KBa3Ru2O9 (P63/mmc)

This crystal was built from NaBa3Ru2O9 (P63/mmc) by replacing Na by K.

PBE: plane-wave DFT, gave the structure
MACE-MPA-0: machine-learned potential, relaxed for itself

Computing times, on virtual CPUs of a shared Intel Xeon (Granite Rapids) server
Method | k-points | One run
PBE | 6×6×2 | 2.2 min on 2 CPUs
r2SCAN | 6×6×2 | 3.2 min on 4 CPUs
HSE06 | 3×3×1 | 3.1 min on 8 CPUs
MACE-MPA-0 | n/a | under 1 s on 1 CPU
One run is the wall time to compute the 30-atom cell from scratch, at fixed geometry with those k-points, plus any analysis of its bands, orbitals and charges, which differs between methods.

Bulk KBa3Ru2O9 was computed with parallel spins. At its relaxed geometry under PBE, the lower of two antiparallel starts ends within 15 meV per magnetic atom, so the true order is left open.

data_KBa3Ru2O9
_symmetry_space_group_name_H-M 'P63/mmc'
_symmetry_Int_Tables_number 194
_cell_length_a 5.891
_cell_length_b 5.891
_cell_length_c 16.995
_cell_angle_alpha 90
_cell_angle_beta 90
_cell_angle_gamma 120
loop_
_atom_site_label
_atom_site_fract_x
_atom_site_fract_y
_atom_site_fract_z
O1 0.1753 0.3505 0.1137
O2 0.0294 0.5147 0.25
K1 0 0 0
Ru1 0.3333 0.6667 0.1664
Ba1 0.6667 0.3333 0.1298
Ba2 0 0 0.25

K has 6 O at 2.63 Å; Ru has 6 O at 1.84 to 2.10 Å.

Property | Method and value
Formation energy (eV/atom) | PBE gives −1.829, MACE-MPA-0 gives −1.961
Spin moment per atom (μB) | PBE gives 0.33
Volume per atom (Å³) | PBE gives 17.03, MACE-MPA-0 gives 17.77
Bulk modulus (GPa) | PBE gives 47, MACE-MPA-0 gives 61
Shear modulus (GPa) | PBE gives 28, MACE-MPA-0 gives 30
Debye temperature from elasticity (K) | PBE gives 300, MACE-MPA-0 gives 311

It has no band gap in PBE.

At 0 K, PBE finds it unstable, with imaginary vibration at the zone centre (down to 63i cm⁻¹).